Trigonal CaZrO2F2 from first principles

This crystal was modelled from CaTiO2F2 (R3m; itself made from LaOF by substitution) by replacing Ti by Zr.

PBEsol: plane-wave DFT (Quantum ESPRESSO), gave the structure
SevenNet-0: machine-learned potential, relaxed for itself

Computing times, on virtual CPUs of a shared server
Method | k-points | One run
PBEsol (Quantum ESPRESSO) | 8×8×8 | 2.1 min on 1 CPU
SevenNet-0 | n/a | under 1 s on 1 CPU
One run is the wall time to compute the 6-atom cell from scratch, at fixed geometry with those k-points, plus any analysis of its bands, orbitals and charges, which differs between methods.

In PBEsol, the conduction edge lies off the points of symmetry and was only roughly located, which at times puts the electron mass 10% or more off.

The crystal is trigonal (R3m). Its primitive cell in POSCAR format:
CaZrO2F2
1.0
-3.6954 0 0
1.8477 -3.2003 0
1.8477 1.0668 6.1777
O F Ca Zr
2 2 1 1
Direct
0.2181 0.6091 0.8272
0.7322 0.3661 0.0982
0.7595 0.8798 0.6393
0.2751 0.1376 0.4127
0.4922 0.7461 0.2382
0.5229 0.2615 0.7844

Ca has 4 F at 2.39 to 2.48 and 4 O at 2.30 to 2.54 Å; Zr has 4 F at 2.30 to 2.31 and 4 O at 1.94 to 2.15 Å.

At 0 K, SevenNet-0 finds no imaginary vibration in a supercell of 48 atoms.

Band gap (eV): PBEsol gives 4.15
Formation energy (eV/atom): PBEsol gives −3.616, SevenNet-0 gives −3.494
Volume per atom (Å³): PBEsol gives 12.18, SevenNet-0 gives 12.80
Bulk modulus (GPa): SevenNet-0 gives 124
Harmonic-mean electron mass (m_e): PBEsol gives 1.647

In PBEsol the gap is nearly direct; the valence edge is mainly O p; the conduction edge is mainly Zr d.